Relaxed structures: CuScO2

Hydrostatic pressure was applied to CuScO2. The atoms and the lattice relaxed at each pressure.

CuScO2 (P-6m2), at 2.5 GPa, relaxed in PBEsol (VASP):
{"group": "P-6m2", "cell": {"a": 3.598, "c": 4.226}, "sites": [["Cu", "1f", "2/3", "1/3", 0.5], ["O", "1b", 0, 0, 0.5], ["O", "1e", "2/3", "1/3", 0], ["Sc", "1a", 0, 0, 0]]}

CuScO2 (P-6m2), at 5 GPa, relaxed in PBEsol (VASP):
{"group": "P-6m2", "cell": {"a": 3.575, "c": 4.216}, "sites": [["Cu", "1f", "2/3", "1/3", 0.5], ["O", "1b", 0, 0, 0.5], ["O", "1e", "2/3", "1/3", 0], ["Sc", "1a", 0, 0, 0]]}

CuScO2 (P-6m2), at 7.5 GPa, relaxed in PBEsol (VASP):
{"group": "P-6m2", "cell": {"a": 3.555, "c": 4.204}, "sites": [["Cu", "1f", "2/3", "1/3", 0.5], ["O", "1b", 0, 0, 0.5], ["O", "1e", "2/3", "1/3", 0], ["Sc", "1a", 0, 0, 0]]}
